Relaxed structures: TaNb2VN4

Biaxial strain was applied to TaNb2VN4 in the (001) plane. Positive strain is tensile. Indices refer to the conventional cell of the ordered crystal (Pmm2). On the hexagonal axes of the simpler crystal in which V and Ta aren't told apart, (001) is of the type {10-10}. The atoms and the rest of the lattice relaxed, so that the only stress is the imposed one.

TaNb2VN4 (Pmm2), relaxed in r2SCAN+rVV10 (VASP):
{"group": "Pmm2", "cell": {"a": 2.915, "b": 5.674, "c": 5.029}, "sites": [["N", "2g", 0, 0.2614, 0.6699], ["N", "2h", 0.5, 0.2592, 0.1639], ["Nb", "1a", 0, 0, 0.3331], ["Nb", "1c", 0.5, 0, 0.8333], ["Ta", "1b", 0, 0.5, 0.336], ["V", "1d", 0.5, 0.5, 0.8301]]}

TaNb2VN4 (Pmm2), +1% biaxial strain in the (001) plane, relaxed in r2SCAN (VASP):
{"group": "Pmm2", "cell": {"a": 2.938, "b": 5.711, "c": 4.991}, "sites": [["N", "2g", 0, 0.2584, 0.6695], ["N", "2h", 0.5, 0.2568, 0.1644], ["Nb", "1a", 0, 0, 0.3328], ["Nb", "1c", 0.5, 0, 0.833], ["Ta", "1b", 0, 0.5, 0.3359], ["V", "1d", 0.5, 0.5, 0.8303]]}

TaNb2VN4 (Pmm2), +1% biaxial strain in the (001) plane, relaxed in PBEsol (VASP):
{"group": "Pmm2", "cell": {"a": 2.921, "b": 5.675, "c": 4.957}, "sites": [["N", "2g", 0, 0.2586, 0.6707], ["N", "2h", 0.5, 0.2565, 0.1635], ["Nb", "1a", 0, 0, 0.3325], ["Nb", "1c", 0.5, 0, 0.8328], ["Ta", "1b", 0, 0.5, 0.3354], ["V", "1d", 0.5, 0.5, 0.8308]]}

TaNb2VN4 (Pmm2), +1% biaxial strain in the (001) plane, relaxed in r2SCAN+rVV10 (VASP):
{"group": "Pmm2", "cell": {"a": 2.945, "b": 5.728, "c": 4.999}, "sites": [["N", "2g", 0, 0.2611, 0.6696], ["N", "2h", 0.5, 0.2595, 0.1644], ["Nb", "1a", 0, 0, 0.3328], ["Nb", "1c", 0.5, 0, 0.833], ["Ta", "1b", 0, 0.5, 0.3359], ["V", "1d", 0.5, 0.5, 0.8303]]}

TaNb2VN4 (Pmm2), +2% biaxial strain in the (001) plane, relaxed in r2SCAN (VASP):
{"group": "Pmm2", "cell": {"a": 2.967, "b": 5.768, "c": 4.967}, "sites": [["N", "2g", 0, 0.2581, 0.6691], ["N", "2h", 0.5, 0.2572, 0.1649], ["Nb", "1a", 0, 0, 0.3327], ["Nb", "1c", 0.5, 0, 0.8329], ["Ta", "1b", 0, 0.5, 0.3359], ["V", "1d", 0.5, 0.5, 0.8306]]}

TaNb2VN4 (Pmm2), +2% biaxial strain in the (001) plane, relaxed in PBEsol (VASP):
{"group": "Pmm2", "cell": {"a": 2.95, "b": 5.731, "c": 4.932}, "sites": [["N", "2g", 0, 0.2582, 0.6704], ["N", "2h", 0.5, 0.2568, 0.1641], ["Nb", "1a", 0, 0, 0.3323], ["Nb", "1c", 0.5, 0, 0.8327], ["Ta", "1b", 0, 0.5, 0.3352], ["V", "1d", 0.5, 0.5, 0.8309]]}

TaNb2VN4 (Pmm2), +2% biaxial strain in the (001) plane, relaxed in r2SCAN+rVV10 (VASP):
{"group": "Pmm2", "cell": {"a": 2.974, "b": 5.785, "c": 4.974}, "sites": [["N", "2g", 0, 0.2609, 0.6693], ["N", "2h", 0.5, 0.2599, 0.1649], ["Nb", "1a", 0, 0, 0.3326], ["Nb", "1c", 0.5, 0, 0.8329], ["Ta", "1b", 0, 0.5, 0.3358], ["V", "1d", 0.5, 0.5, 0.8304]]}

TaNb2VN4 (Pmm2), +3% biaxial strain in the (001) plane, relaxed in r2SCAN (VASP):
{"group": "Pmm2", "cell": {"a": 2.996, "b": 5.824, "c": 4.944}, "sites": [["N", "2g", 0, 0.2578, 0.6686], ["N", "2h", 0.5, 0.2576, 0.1652], ["Nb", "1a", 0, 0, 0.3326], ["Nb", "1c", 0.5, 0, 0.8329], ["Ta", "1b", 0, 0.5, 0.3359], ["V", "1d", 0.5, 0.5, 0.8309]]}

TaNb2VN4 (Pmm2), +3% biaxial strain in the (001) plane, relaxed in PBEsol (VASP):
{"group": "Pmm2", "cell": {"a": 2.979, "b": 5.788, "c": 4.908}, "sites": [["N", "2g", 0, 0.2579, 0.6701], ["N", "2h", 0.5, 0.2572, 0.1647], ["Nb", "1a", 0, 0, 0.332], ["Nb", "1c", 0.5, 0, 0.8325], ["Ta", "1b", 0, 0.5, 0.335], ["V", "1d", 0.5, 0.5, 0.831]]}

TaNb2VN4 (Pmm2), +3% biaxial strain in the (001) plane, relaxed in r2SCAN+rVV10 (VASP):
{"group": "Pmm2", "cell": {"a": 3.003, "b": 5.841, "c": 4.951}, "sites": [["N", "2g", 0, 0.2606, 0.6689], ["N", "2h", 0.5, 0.2604, 0.1652], ["Nb", "1a", 0, 0, 0.3325], ["Nb", "1c", 0.5, 0, 0.8328], ["Ta", "1b", 0, 0.5, 0.3358], ["V", "1d", 0.5, 0.5, 0.8308]]}

TaNb2VN4 (Pmm2), +3% biaxial strain in the (001) plane, other dimensions held, relaxed in r2SCAN (VASP):
{"group": "Pmm2", "cell": {"a": 2.996, "b": 5.824, "c": 5.02}, "sites": [["N", "2g", 0, 0.2576, 0.668], ["N", "2h", 0.5, 0.2572, 0.1655], ["Nb", "1a", 0, 0, 0.3329], ["Nb", "1c", 0.5, 0, 0.8331], ["Ta", "1b", 0, 0.5, 0.3365], ["V", "1d", 0.5, 0.5, 0.8305]]}

TaNb2VN4 (Pmm2), +3% biaxial strain in the (001) plane, other dimensions held, relaxed in PBEsol (VASP):
{"group": "Pmm2", "cell": {"a": 2.979, "b": 5.788, "c": 4.987}, "sites": [["N", "2g", 0, 0.2576, 0.6692], ["N", "2h", 0.5, 0.2568, 0.1646], ["Nb", "1a", 0, 0, 0.3325], ["Nb", "1c", 0.5, 0, 0.833], ["Ta", "1b", 0, 0.5, 0.3357], ["V", "1d", 0.5, 0.5, 0.831]]}

TaNb2VN4 (Pmm2), +3% biaxial strain in the (001) plane, other dimensions held, relaxed in r2SCAN+rVV10 (VASP):
{"group": "Pmm2", "cell": {"a": 3.003, "b": 5.841, "c": 5.031}, "sites": [["N", "2g", 0, 0.2604, 0.6682], ["N", "2h", 0.5, 0.26, 0.1655], ["Nb", "1a", 0, 0, 0.3329], ["Nb", "1c", 0.5, 0, 0.8331], ["Ta", "1b", 0, 0.5, 0.3363], ["V", "1d", 0.5, 0.5, 0.8303]]}
